Relaxed structures: KLiNb2O6

In KLiNb2O6, every Nb atom was replaced by Ta or Bi. Each began in the structure of KLiNb2O6, and the atoms and the lattice relaxed within its symmetry.

KLiBi2O6 (R3), held on the lattice of KLiNb2O6, relaxed in PBEsol (VASP):
{"group": "R3", "cell": {"a": 5.547, "c": 13.956}, "sites": [["Bi", "3a", 0, 0, 0.5036], ["Bi", "3a", 0, 0, 0.9962], ["K", "3a", 0, 0, 0.7472], ["Li", "3a", 0, 0, 0.2054], ["O", "9b", 0.0098, 0.3663, 0.2582], ["O", "9b", 0.0279, 0.5847, 0.7656]]}
